Pd4Zn3Al (I4/mmm)

The starting structure is a calculated one from the Alexandria database (agm005949262).

r2SCAN: meta-GGA DFT (our DFT code), gave the structure
HSE06: hybrid DFT (our DFT code), relaxed for itself
PBEsol: plane-wave DFT (our DFT code), relaxed for itself
HISS+SOC: hybrid DFT (our DFT code), relaxed for itself

Computing times, on virtual CPUs of a shared AMD EPYC server
Method | k-points | One run
r2SCAN (our DFT code) | 10×10×10 | 78 s on 1 CPU
PBEsol (our DFT code) | 10×10×10 | 44 s on 1 CPU
TM (VASP) | 10×10×10 | not given
r2SCAN+SOC (our DFT code) | 10×10×10 | 1.7 min on 6 CPUs
HSE06 (our DFT code) | 8×8×8 | 44 s on 8 CPUs
HISS+SOC (our DFT code) | 8×8×8 | 3.7 min on 16 CPUs
One run is the wall time to compute the 8-atom cell from scratch, at fixed geometry with those k-points, plus any analysis of its bands, orbitals and charges, which differs between methods.

HSE06 tends to make a metal's bands too wide and its moments too large, so a GGA is often nearer to measurement. HISS+SOC tends to make a metal's bands too wide and its moments too large, so a GGA is often nearer to measurement. HISS is a doubly range-separated hybrid on PBE, with exact exchange only at middle range. The density of states is a broadened average over interpolated bands, and can be 20% or more from the value at the Fermi level itself.

Tetragonal, I4/mmm (No. 139), with a = 4.391 Å, c = 11.608 Å
Al 2b (0, 0, 1/2)
Zn 2a (0, 0, 0), 4e (0, 0, 0.2488)
Pd 8g (0, 1/2, 0.1238)

At 0 K, PBEsol finds almost no stiffness against one strain, though PBEsol in the program GPAW finds no imaginary vibration at the zone centre.

Property | Method and value
Formation energy (eV/atom) | r2SCAN gives −0.670, HSE06 gives −0.806, PBEsol gives −0.657
Volume per atom (Å³) | r2SCAN gives 13.99, HSE06 gives 14.17, PBEsol gives 13.79, HISS+SOC gives 14.07
Density of states at E_F (states/eV per atom) | r2SCAN gives 0.35, HSE06 gives 0.27, PBEsol gives 0.34, HISS+SOC gives 0.26
Highest phonon at Γ (cm⁻¹) | HSE06 gives 269, PBEsol gives 283

It has no band gap in r2SCAN. It has none in HSE06 or HISS+SOC either.